Relaxed structures: Cd2Zn2Se3Te

One point defect at a time was put into Cd2Zn2Se3Te: Te-on-Zn antisite (site 2 of 4); Te-on-Cd antisite (site 3 of 4); Cd-on-Te antisite (next to 1 Cd and 3 Zn). The perfect cell has 32 atoms. Its lattice was held, and the atoms relaxed.

A neutral Te-on-Zn antisite (site 2 of 4) in Cd2Zn2Se3Te (Pm), 32-atom cell, relaxed in r2SCAN:
32
Lattice="0 -8.4664 0 -7.3419 -4.2332 0.0154 0.0291 4.2332 -13.9653" pbc="T T T"
Cd -4.689 -2.117 -13.788
Cd -4.69 -6.35 -13.628
Te -1.151 -4.225 -11.233
Se -4.784 -2.117 -11.154
Te -1.151 -0.008 -11.233
Se -4.765 -6.35 -11.014
Zn -5.94 -8.478 -10.418
Zn -5.94 -4.222 -10.418
Zn -2.455 -2.117 -10.335
Zn -2.349 -6.35 -10.24
Se -6.129 -8.808 -7.967
Se -6.129 -3.891 -7.967
Se -2.592 -6.35 -7.894
Se -2.419 -2.117 -7.899
Zn -4.67 -2.117 -7.06
Cd -1.281 -4.346 -7.008
Cd -1.281 0.113 -7.008
Te -5.745 -6.35 -6.765
Se -4.703 -2.117 -4.611
Se -4.762 -6.35 -4.27
Se -1.323 -4.232 -4.345
Se -1.323 -0.001 -4.345
Cd -6.114 -8.566 -3.632
Zn -2.354 -6.35 -3.591
Cd -6.114 -4.134 -3.632
Zn -2.444 -2.117 -3.578
Se -2.441 -6.35 -1.129
Se -2.493 -2.117 -1.113
Te -6.061 -8.502 -0.87
Te -6.061 -4.198 -0.87
Cd -1.342 -8.478 -0.06
Cd -1.342 -4.221 -0.06

A neutral Te-on-Zn antisite (site 2 of 4) in Cd2Zn2Se3Te (Pm), 32-atom cell, relaxed in PBEsol:
32
Lattice="0 -8.4019 0 -7.282 -4.201 0.0126 0.0238 4.201 -13.8548" pbc="T T T"
Cd -4.674 -2.1 -13.686
Cd -4.668 -6.301 -13.519
Te -1.15 -4.204 -11.138
Se -4.745 -2.1 -11.075
Te -1.15 0.003 -11.138
Se -4.734 -6.301 -10.923
Zn -5.898 -8.42 -10.346
Zn -5.898 -4.183 -10.346
Zn -2.431 -2.1 -10.262
Zn -2.35 -6.301 -10.133
Se -6.097 -8.781 -7.911
Se -6.097 -3.822 -7.911
Se -2.649 -6.301 -7.789
Se -2.367 -2.1 -7.837
Zn -4.601 -2.1 -6.99
Cd -1.277 -4.33 -6.942
Cd -1.277 0.129 -6.942
Te -5.745 -6.301 -6.764
Se -4.653 -2.1 -4.563
Se -4.694 -6.301 -4.298
Se -1.288 -4.193 -4.307
Se -1.288 -0.008 -4.307
Cd -6.036 -8.478 -3.615
Zn -2.306 -6.301 -3.565
Cd -6.036 -4.124 -3.615
Zn -2.409 -2.1 -3.545
Se -2.433 -6.301 -1.118
Se -2.481 -2.1 -1.093
Te -6.021 -8.441 -0.871
Te -6.021 -4.162 -0.871
Cd -1.34 -8.413 -0.054
Cd -1.34 -4.19 -0.054

A neutral Te-on-Cd antisite (site 3 of 4) in Cd2Zn2Se3Te (Pm), 32-atom cell, spin-polarized, relaxed in r2SCAN:
32
Lattice="0 -8.4664 0 -7.3419 -4.2332 0.0154 0.0291 4.2332 -13.9653" pbc="T T T"
Cd -4.801 -6.398 -13.736
Cd -4.801 -2.068 -13.736
Te -1.22 -4.233 -11.2
Te -1.156 0 -11.182
Se -4.836 -6.395 -11.11
Se -4.836 -2.071 -11.11
Zn -5.932 -4.233 -10.462
Zn -6.022 -8.466 -10.304
Zn -2.493 -6.362 -10.294
Zn -2.493 -2.105 -10.294
Se -5.502 -4.233 -8.041
Se -2.451 -6.441 -7.867
Se -2.451 -2.026 -7.867
Se -6.016 -8.466 -7.824
Zn -4.739 -6.451 -7.071
Zn -4.739 -2.015 -7.071
Cd -1.291 -4.233 -7.024
Te -0.463 0 -6.609
Se -4.883 -6.326 -4.616
Se -4.883 -2.14 -4.616
Se -1.447 -4.233 -4.347
Se -1.636 0 -4.095
Cd -6.179 -8.466 -3.729
Cd -6.273 -4.233 -3.735
Zn -2.659 -6.259 -3.539
Zn -2.659 -2.207 -3.539
Se -2.552 -6.299 -1.072
Se -2.552 -2.168 -1.072
Te -6.202 -4.233 -0.953
Te -6.08 -8.466 -0.939
Cd -1.463 -8.466 -0.065
Cd -1.324 -4.233 -0.021

A neutral Te-on-Cd antisite (site 3 of 4) in Cd2Zn2Se3Te (Pm), 32-atom cell, spin-polarized, relaxed in PBEsol (doubtful):
32
Lattice="0 -8.4019 0 -7.282 -4.201 0.0126 0.0238 4.201 -13.8548" pbc="T T T"
Cd -4.775 -6.364 -13.638
Cd -4.775 -2.038 -13.638
Te -1.233 -4.201 -11.095
Te -1.151 0 -11.099
Se -4.8 -6.354 -11.028
Se -4.8 -2.048 -11.028
Zn -5.887 -4.201 -10.408
Zn -5.991 -8.402 -10.23
Zn -2.478 -6.324 -10.183
Zn -2.478 -2.077 -10.183
Se -5.356 -4.201 -8.007
Se -5.999 -8.402 -7.767
Se -2.39 -6.467 -7.764
Se -2.39 -1.935 -7.764
Zn -4.698 -6.43 -7.026
Cd -1.324 -4.201 -6.977
Zn -4.698 -1.972 -7.026
Te -0.328 0 -6.537
Se -4.863 -6.281 -4.578
Se -4.863 -2.121 -4.578
Se -1.453 -4.201 -4.317
Se -1.66 0 -4.129
Cd -6.154 -8.402 -3.7
Cd -6.258 -4.201 -3.724
Zn -2.647 -6.215 -3.513
Zn -2.647 -2.187 -3.513
Se -2.533 -6.249 -1.059
Se -2.533 -2.153 -1.059
Te -6.184 -4.201 -0.964
Te -6.025 -8.402 -0.932
Cd -1.475 -8.402 -0.039
Cd -1.309 -4.201 -0.021

A neutral Cd-on-Te antisite (next to 1 Cd and 3 Zn) in Cd2Zn2Se3Te (Pm), 32-atom cell, relaxed in r2SCAN:
32
Lattice="0 -8.4664 0 -7.3419 -4.2332 0.0154 0.0291 4.2332 -13.9653" pbc="T T T"
Cd -4.853 -6.184 -13.789
Cd -4.853 -2.282 -13.789
Cd -2.081 0 -13.716
Te -1.065 -4.233 -11.286
Cd -0.988 0 -11.217
Se -4.84 -6.323 -11.106
Se -4.84 -2.143 -11.106
Zn -2.58 -6.166 -10.352
Zn -2.58 -2.3 -10.352
Zn -5.835 -8.466 -10.298
Zn -6.027 -4.233 -10.13
Se -2.403 -6.392 -7.941
Se -2.403 -2.074 -7.941
Se -5.894 -8.466 -7.833
Se -5.739 -4.233 -7.685
Zn -4.708 -6.415 -7.001
Cd -1.122 -4.233 -7.01
Zn -4.708 -2.051 -7.001
Cd -0.978 0 -7.028
Se -4.777 -6.432 -4.552
Se -4.777 -2.035 -4.552
Se -1.372 -4.233 -4.367
Se -1.301 0 -4.385
Cd -6.03 -4.233 -3.751
Zn -2.489 -6.373 -3.636
Zn -2.489 -2.093 -3.636
Cd -6.162 -8.466 -3.475
Se -2.606 -6.433 -1.17
Se -2.606 -2.034 -1.17
Te -6.001 -4.233 -0.948
Te -6.611 -8.466 -0.688
Cd -1.288 -8.466 -0.19

A neutral Cd-on-Te antisite (next to 1 Cd and 3 Zn) in Cd2Zn2Se3Te (Pm), 32-atom cell, relaxed in PBEsol:
32
Lattice="0 -8.4019 0 -7.282 -4.201 0.0126 0.0238 4.201 -13.8548" pbc="T T T"
Cd -4.832 -6.122 -13.676
Cd -4.832 -2.28 -13.676
Cd -2.079 0 -13.62
Te -1.054 -4.201 -11.19
Cd -0.948 0 -11.114
Se -4.796 -6.277 -11.028
Se -4.796 -2.125 -11.028
Zn -2.513 -6.191 -10.315
Zn -2.513 -2.211 -10.315
Zn -5.811 -8.402 -10.227
Zn -5.895 -4.201 -10.073
Se -2.394 -6.343 -7.889
Se -2.394 -2.059 -7.889
Se -5.862 -8.402 -7.772
Se -5.722 -4.201 -7.634
Zn -4.682 -6.366 -6.955
Cd -1.131 -4.201 -6.967
Zn -4.682 -2.036 -6.955
Cd -1.005 0 -6.958
Se -4.754 -6.387 -4.51
Se -4.754 -2.015 -4.51
Se -1.379 -4.201 -4.333
Se -1.302 0 -4.33
Cd -5.992 -4.201 -3.73
Zn -2.479 -6.321 -3.595
Zn -2.479 -2.081 -3.595
Cd -6.138 -8.402 -3.454
Se -2.581 -6.4 -1.132
Se -2.581 -2.002 -1.132
Te -5.92 -4.201 -0.95
Te -6.594 -8.402 -0.676
Cd -1.236 -8.402 -0.155
